Zr2V3Ni (R-3m)

Zr2V3Ni was built from Zr2V3Fe (R-3m) by replacing Fe by Ni.

Method
We optimised the atoms and lattice with plane-wave PBEsol in VASP, keeping the symmetry. For comparison we relaxed it with the machine-learned potential MACE-MPA-0.

Computing times, on virtual CPUs of a shared server
Method | k-points | One run
PBEsol (VASP) | 9×9×9 | 3.2 min on 1 CPU
MACE-MPA-0 | n/a | under 1 s on 1 CPU
One run is the wall time to compute the 6-atom cell from scratch, at fixed geometry with those k-points, plus any analysis of its bands, orbitals and charges, which differs between methods.

The density of states is a broadened average over interpolated bands, and can be 20% or more from the value at the Fermi level itself. The properties listed below are for a state with no moment on Ni.

Structure
data_Zr2V3Ni
_symmetry_space_group_name_H-M 'R-3m'
_symmetry_Int_Tables_number 166
_cell_length_a 4.992
_cell_length_b 4.992
_cell_length_c 12.884
_cell_angle_alpha 90
_cell_angle_beta 90
_cell_angle_gamma 120
loop_
_atom_site_label
_atom_site_fract_x
_atom_site_fract_y
_atom_site_fract_z
V1 0 0.5 0.5
Ni1 0 0 0
Zr1 0 0 0.3733

Stability
At 0 K, MACE-MPA-0 finds a vibration that is very soft or unstable.

Properties
Formation energy (eV/atom): PBEsol gives −0.139, MACE-MPA-0 gives −0.104
Volume per atom (Å³): PBEsol gives 15.45, MACE-MPA-0 gives 16.07
Bulk modulus (GPa): MACE-MPA-0 gives 125
Density of states at E_F (states/eV per atom): PBEsol gives 1.16

It has no band gap in PBEsol, and the states at the Fermi level are mainly V d.